Relaxed structures: W

Superlattices of W and Ta were built with (001) interfaces. Each has n planes of W and then n of Ta, and n was varied. Each stands free: its atoms and lattice relaxed, so the two kinds of layer share one in-plane lattice. The two pure crystals are given unstrained, in the same structure.

TaW (Pm-3m), 1 + 1 superlattice, relaxed in LDA (VASP):
{"group": "Pm-3m", "cell": {"a": 3.193}, "sites": [["Ta", "1a", 0, 0, 0], ["W", "1b", 0.5, 0.5, 0.5]]}

TaW (Pm-3m), 1 + 1 superlattice, relaxed in r2SCAN (our DFT code):
{"group": "Pm-3m", "cell": {"a": 3.226}, "sites": [["Ta", "1a", 0, 0, 0], ["W", "1b", 0.5, 0.5, 0.5]]}

TaW (P4/nmm), 2 + 2 superlattice, relaxed in r2SCAN (our DFT code):
{"group": "P4/nmm", "origin": 2, "cell": {"a": 3.208, "c": 6.545}, "sites": [["Ta", "2c", 0.25, 0.25, 0.1316], ["W", "2c", 0.25, 0.25, 0.6178]]}

TaW (P4/nmm), 2 + 2 superlattice, relaxed in LDA (SIESTA):
{"group": "P4/nmm", "origin": 2, "cell": {"a": 3.176, "c": 6.42}, "sites": [["Ta", "2c", 0.25, 0.25, 0.13], ["W", "2c", 0.25, 0.25, 0.6197]]}

TaW (P4/mmm), 3 + 3 superlattice, relaxed in r2SCAN (our DFT code):
{"group": "P4/mmm", "cell": {"a": 3.212, "c": 9.798}, "sites": [["Ta", "1c", 0.5, 0.5, 0], ["Ta", "2g", 0, 0, 0.1756], ["W", "1b", 0, 0, 0.5], ["W", "2h", 0.5, 0.5, 0.3402]]}

TaW (P4/mmm), 3 + 3 superlattice, relaxed in LDA (SIESTA):
{"group": "P4/mmm", "cell": {"a": 3.179, "c": 9.616}, "sites": [["Ta", "1c", 0.5, 0.5, 0], ["Ta", "2g", 0, 0, 0.1736], ["W", "1b", 0, 0, 0.5], ["W", "2h", 0.5, 0.5, 0.3388]]}

TaW (P4/nmm), 4 + 4 superlattice, relaxed in r2SCAN (our DFT code):
{"group": "P4/nmm", "origin": 2, "cell": {"a": 3.211, "c": 13.085}, "sites": [["Ta", "2c", 0.25, 0.25, 0.1966], ["Ta", "2c", 0.25, 0.25, 0.9349], ["W", "2c", 0.25, 0.25, 0.4391], ["W", "2c", 0.25, 0.25, 0.6786]]}

TaW (P4/nmm), 4 + 4 superlattice, relaxed in LDA (SIESTA):
{"group": "P4/nmm", "origin": 2, "cell": {"a": 3.178, "c": 12.853}, "sites": [["Ta", "2c", 0.25, 0.25, 0.1944], ["Ta", "2c", 0.25, 0.25, 0.9357], ["W", "2c", 0.25, 0.25, 0.4388], ["W", "2c", 0.25, 0.25, 0.6804]]}
